Relaxed structures: HfTiGa4

One point defect at a time was put into HfTiGa4: Ga-on-Ti antisite; Ga vacancy (next to 6 Ga, 4 Hf and 2 Ti). The perfect cell has 24 atoms. Its lattice was held, and the atoms relaxed.

HfTiGa4 (I-4m2), relaxed in PBE (GPAW):
{"group": "I-4m2", "cell": {"a": 4.016, "c": 25.077}, "sites": [["Ga", "4e", 0, 0, 0.092], ["Ga", "4e", 0, 0, 0.2494], ["Ga", "4f", 0, 0.5, 0.5006], ["Ga", "4f", 0, 0.5, 0.665], ["Hf", "4e", 0, 0, 0.4219], ["Ti", "4f", 0, 0.5, 0.1767]]}

A neutral Ga-on-Ti antisite in HfTiGa4 (I-4m2), 24-atom cell, relaxed in PBE (GPAW):
24
Lattice="4.0158 4.0158 0 4.0158 -4.0158 0 -2.0079 -2.0079 -12.5384" pbc="T T T"
Ga 2.008 -4.016 -12.525
Hf 0.017 0.003 -10.605
Hf 3.999 -0.003 -10.605
Ga 1.993 -2.017 -10.239
Ga 2.023 2.017 -10.239
Ga 2.008 -4.016 -8.432
Ga 2.008 0 -8.428
Ti 4.016 -2.008 -8.198
Ti 0 -2.008 -8.085
Ga 2.02 -2.008 -6.328
Ga 6.011 -2.008 -6.328
Ga 0 -0.054 -6.22
Ga 4.016 0.054 -6.22
Ti 4.016 -2.008 -4.483
Ga 2.008 0 -4.192
Ga 6.024 0 -4.195
Ga 4.016 2.008 -4.092
Ga 4.013 -3.963 -2.217
Ga 4.019 -0.053 -2.217
Hf 2.009 -2.006 -1.999
Hf 2.007 2.006 -1.999
Ga 2.008 0 -0.02
Ga 6.024 0 -0.029
Ga 4.016 2.008 -0.025

A neutral Ga vacancy (next to 6 Ga, 4 Hf and 2 Ti) in HfTiGa4 (I-4m2), 24-atom cell, relaxed in PBE (GPAW):
23
Lattice="4.0158 4.0158 0 4.0158 -4.0158 0 -2.0079 -2.0079 -12.5384" pbc="T T T"
Ga 2.008 -3.926 -12.496
Ga -0.148 -2.008 -12.499
Ga 4.164 -2.008 -12.499
Ga 2.008 -0.09 -12.496
Hf 0 0 -10.546
Hf 4.016 0 -10.545
Ga 2.008 -2.008 -10.202
Ga 2.008 -4.14 -8.49
Ga 2.008 0.124 -8.49
Ti 0.018 -2.008 -8.144
Ti 3.997 -2.008 -8.144
Ga 2.008 -2.008 -6.318
Ga 0 0 -6.274
Ga 4.016 0 -6.267
Ga 2.008 2.008 -6.302
Ti 4.015 -2.021 -4.419
Ti 4.017 2.021 -4.419
Ga 2.019 -0.003 -4.137
Ga 6.012 0.003 -4.137
Ga 0 0 -2.285
Ga 4.016 0 -2.259
Hf 2.008 -2.008 -1.965
Hf 2.008 2.008 -1.969
